Cubic Ni2SiGe3 from first principles

This crystal was built from NiSi2 (Fm-3m) by replacing 75% of the Si by Ge in an ordered pattern.

Method
We optimised the atoms and lattice with plane-wave r2SCAN in VASP, keeping the symmetry. For comparison we relaxed it with PBEsol (VASP).

Computing times, on virtual CPUs of a shared Intel Xeon server
Method | k-points | One run
r2SCAN (VASP) | 6×6×6 | 2.6 min on 4 CPUs
PBEsol (VASP) | 6×6×6 | 2.7 min on 1 CPU
One run is the wall time to compute the 12-atom cell from scratch, at fixed geometry with those k-points, plus any analysis of its bands, orbitals and charges, which differs between methods.

The properties listed below are for a state with no moment on Ni. The thermal expansion is from quasi-harmonic theory to first order, for the perfect crystal. Against 74 measured crystals, r2SCAN's mean coefficient was typically 10% off, and one time in ten 30% or more. PBEsol's was no worse, at 9% and 21%. The phonons were computed in supercells, with k-meshes of their own and a smearing of 0.3 eV. The learned potential's expansion is only a rough guide: typically 10% off PBEsol's, and at times a third or more. A metal's electrons add a small part, which the learned potential leaves out. The heat capacity is that of harmonic phonons and any free electrons at the static lattice, with the work of expansion. Against 65 measured crystals, the heat capacity in r2SCAN or PBEsol was typically 1.5% off, and one time in ten 5% or more.

Structure
The crystal is cubic (Pn-3m). Its primitive cell in extended XYZ format, in Å:
12
Lattice="0 -5.6083 0 0 0 5.6083 -5.6083 0 0" pbc="T T T"
Ge -4.206 -4.206 1.402
Ge -1.402 -4.206 4.206
Ge -1.402 -1.402 1.402
Ge -1.402 -1.402 4.206
Ge -4.206 -1.402 1.402
Ge -4.206 -4.206 4.206
Si -4.206 -1.402 4.206
Si -1.402 -4.206 1.402
Ni 0 0 0
Ni -2.804 0 2.804
Ni -2.804 -2.804 0
Ni 0 -2.804 2.804

Properties
Property | r2SCAN | PBEsol
Formation energy (eV/atom) | −0.153 | −0.262
Volume per atom (Å³) | 14.70 | 14.66
Mean linear thermal expansion coefficient at 300 K (10⁻⁶/K) | 12.2 | 12.3
Heat capacity at constant pressure at 300 K (J/(K·mol of atoms)) | 23.8 | 23.9

It has no band gap in r2SCAN.

Stability
At 0 K, r2SCAN finds no imaginary vibration at the zone centre. Its r2SCAN energy of mixing from NiSi2 and NiGe2 in the Fm-3m structure is +29 meV/atom.